Relaxed structures: GaNbC2

One point defect at a time was put into GaNbC2: C vacancy (next to 1 Ga and 3 Nb); Ga vacancy; Nb interstitial. The perfect cell has 32 atoms. Its lattice was held, and the atoms relaxed.

A neutral C vacancy (next to 1 Ga and 3 Nb) in GaNbC2 (P63mc), 32-atom cell, spin-polarized, relaxed in PBE (GPAW):
{"group": "P3m1", "cell": {"a": 6.868, "c": 10.872}, "sites": [["C", "1a", 0, 0, 0.9972], ["C", "1b", "1/3", "2/3", 0.7518], ["C", "1c", "2/3", "1/3", 0.2497], ["C", "3d", 0.0052, 0.5026, 0.4893], ["C", "3d", 0.1701, 0.3403, 0.2554], ["C", "3d", 0.3373, 0.1687, 0.7503], ["C", "3d", 0.5003, 0.0007, 0.9937], ["Ga", "1a", 0, 0, 0.2065], ["Ga", "1a", 0, 0, 0.7105], ["Ga", "3d", 0.0005, 0.5003, 0.1942], ["Ga", "3d", 0.0025, 0.5013, 0.692], ["Nb", "1b", "1/3", "2/3", 0.9337], ["Nb", "1c", "2/3", "1/3", 0.43], ["Nb", "3d", 0.1613, 0.3225, 0.4351], ["Nb", "3d", 0.3336, 0.1668, 0.9347]]}

A neutral Ga vacancy in GaNbC2 (P63mc), 32-atom cell, spin-polarized, relaxed in PBE (GPAW):
{"group": "P3m1", "cell": {"a": 6.868, "c": 10.872}, "sites": [["C", "1a", 0, 0, 0.474], ["C", "1a", 0, 0, 0.9334], ["C", "1b", "1/3", "2/3", 0.7503], ["C", "1c", "2/3", "1/3", 0.2535], ["C", "3d", 0.0081, 0.504, 0.0003], ["C", "3d", 0.1702, 0.3405, 0.2537], ["C", "3d", 0.3903, 0.1952, 0.7603], ["C", "3d", 0.5007, 0.0013, 0.4928], ["Ga", "1a", 0, 0, 0.2364], ["Ga", "3d", 0.0101, 0.5051, 0.6877], ["Ga", "3d", 0.5006, 0.0012, 0.1958], ["Nb", "1b", "1/3", "2/3", 0.9354], ["Nb", "1c", "2/3", "1/3", 0.4344], ["Nb", "3d", 0.1675, 0.335, 0.4364], ["Nb", "3d", 0.3432, 0.1716, 0.938]]}

A neutral Nb interstitial in GaNbC2 (P63mc), 32-atom cell, relaxed in PBE (GPAW):
{"group": "P3m1", "cell": {"a": 6.868, "c": 10.872}, "sites": [["C", "1a", 0, 0, 0.7601], ["C", "1b", "1/3", "2/3", 0.2467], ["C", "1c", "2/3", "1/3", 0.4925], ["C", "1c", "2/3", "1/3", 0.9893], ["C", "3d", 0.1582, 0.3165, 0.4853], ["C", "3d", 0.168, 0.336, 0.9895], ["C", "3d", 0.3343, 0.1671, 0.2311], ["C", "3d", 0.5055, 0.011, 0.7528], ["Ga", "1c", "2/3", "1/3", 0.182], ["Ga", "1c", "2/3", "1/3", 0.6845], ["Ga", "3d", 0.1683, 0.3366, 0.1899], ["Ga", "3d", 0.1783, 0.3566, 0.7171], ["Nb", "1a", 0, 0, 0.5704], ["Nb", "1a", 0, 0, 0.944], ["Nb", "1b", "1/3", "2/3", 0.4295], ["Nb", "3d", 0.3579, 0.179, 0.412], ["Nb", "3d", 0.5008, 0.0017, 0.9366]]}
